Computed properties of La3Sn4Ge2 (C2/m)

This crystal was derived from La3Al4Ge2 (C2/m) by replacing Al by Sn.

Method
r2SCAN: meta-GGA DFT (our DFT code), gave the structure
HSE06: hybrid DFT (our DFT code), relaxed for itself
PBEsol: plane-wave DFT (our DFT code), relaxed for itself

Computing times, on virtual CPUs of a shared AMD EPYC server
Method | k-points | One run
r2SCAN (our DFT code) | 8×8×4 | 2 min on 1 CPU
PBEsol (our DFT code) | 8×8×4 | 65 s on 1 CPU
OFR2 (VASP) | 8×8×4 | not given
r2SCAN+SOC (our DFT code) | 8×8×4 | 84 s on 4 CPUs
HSEsol (our DFT code) | 8×8×4 | 49 s on 12 CPUs
HSE06 (our DFT code) | 8×8×4 | 54 s on 12 CPUs
One run is the wall time to compute the 9-atom cell from scratch, at fixed geometry with those k-points, plus any analysis of its bands, orbitals and charges, which differs between methods.

The cell's proportions changed by 49% as it relaxed. HSE06 tends to make a metal's bands too wide and its moments too large, so a GGA is often nearer to measurement. The density of states is a broadened average over interpolated bands, and can be 20% or more from the value at the Fermi level itself.

Structure
The crystal is monoclinic (C2/m). Its primitive cell in JSON:
{"lattice_angstrom": [[6.1071, -2.1253, -1.3448], [6.1071, 2.1253, -1.3448], [-3.504, 0.0, 10.4722]], "species": ["Sn", "Sn", "Sn", "Sn", "Ge", "Ge", "La", "La", "La"], "fractional": [[0.0076, 0.0076, 0.3302], [0.9924, 0.9924, 0.6698], [0.2536, 0.2536, 0.9083], [0.7464, 0.7464, 0.0917], [0.396, 0.396, 0.7471], [0.604, 0.604, 0.2529], [0.0, 0.0, 0.0], [0.3166, 0.3166, 0.3973], [0.6834, 0.6834, 0.6027]]}

Stability
At 0 K, PBEsol finds no imaginary vibration at the zone centre.

Properties
Property | r2SCAN | HSE06 | PBEsol
Formation energy (eV/atom) | −0.641 | −0.650 | −0.645
Volume per atom (Å³) | 27.98 | 27.70 | 26.81
Bulk modulus (GPa) | 59 | 60 | 62
Density of states at E_F (states/eV per atom) | 0.50 | 0.38 | 0.53
Shear modulus (GPa) | 27 | 31 | 29
Debye temperature from elasticity (K) | 218 | 232 | 225

It has no band gap in r2SCAN, and the states at the Fermi level are mainly La d and Sn p. It has none in HSEsol or HSE06 either.